Tetragonal Ta8Co3C from first principles

This crystal was built from Ta2Si (I4/mcm) by replacing 25% of the Si by Co in an ordered pattern, then replacing Co by C, then replacing Si by Co.

Method
Our DFT code relaxed the cell in r2SCAN, with our DFT code's soft PAW datasets, plane waves to 500 eV, Gaussian smearing of 0.1 eV. That geometry also served for LDA (GPAW). A copy was also relaxed with PBEsol (our DFT code) and the machine-learned potential MACE-MPA-0.

Computing times, on virtual CPUs of a shared AMD EPYC server
Method | k-points | One run
r2SCAN (our DFT code) | 6×5×5 | 90 s on 1 CPU
PBEsol (our DFT code) | 6×5×5 | 45 s on 1 CPU
LDA (GPAW) | 6×5×5 | not given
OFR2 (VASP) | 6×5×5 | not given
r2SCAN+rVV10 (our DFT code) | 6×5×5 | 69 s on 1 CPU
MACE-MPA-0 | n/a | under 1 s on 1 CPU
One run is the wall time to compute the 12-atom cell from scratch, at fixed geometry with those k-points, plus any analysis of its bands, orbitals and charges, which differs between methods.

The properties listed below are for a state with no moment on Co. The formation energy's elemental references include diamond-cubic C. The density of states is a broadened average over interpolated bands, and can be 20% or more from the value at the Fermi level itself.

Structure
The crystal is tetragonal, P422 (No. 89), with a = 5.971 Å, c = 4.961 Å. Its sites are C 1a (0, 0, 0); Co 1d (1/2, 1/2, 1/2), 1b (0, 0, 1/2), 1c (1/2, 1/2, 0); Ta 8p (0.158, 0.332, 0.245).

Properties
Formation energy (eV/atom): r2SCAN gives −0.143, PBEsol gives −0.199, MACE-MPA-0 gives −0.166
Volume per atom (Å³): r2SCAN gives 14.74, PBEsol gives 14.51, MACE-MPA-0 gives 14.97
Bulk modulus (GPa): PBEsol gives 249, MACE-MPA-0 gives 241
Density of states within 0.4 eV of E_F (states/eV per atom): r2SCAN gives 0.78, PBEsol gives 0.83, LDA gives 0.85
Shear modulus (GPa): PBEsol gives 106, MACE-MPA-0 gives 70
Debye temperature from elasticity (K): PBEsol gives 356, MACE-MPA-0 gives 292
Highest phonon at Γ (cm⁻¹): r2SCAN gives 371, PBEsol gives 376, MACE-MPA-0 gives 302

It has no band gap in r2SCAN, and the states at the Fermi level are mainly Ta d and Co d.

Stability
At 0 K, r2SCAN finds it unstable, with imaginary vibration at the zone centre (down to 202i cm⁻¹).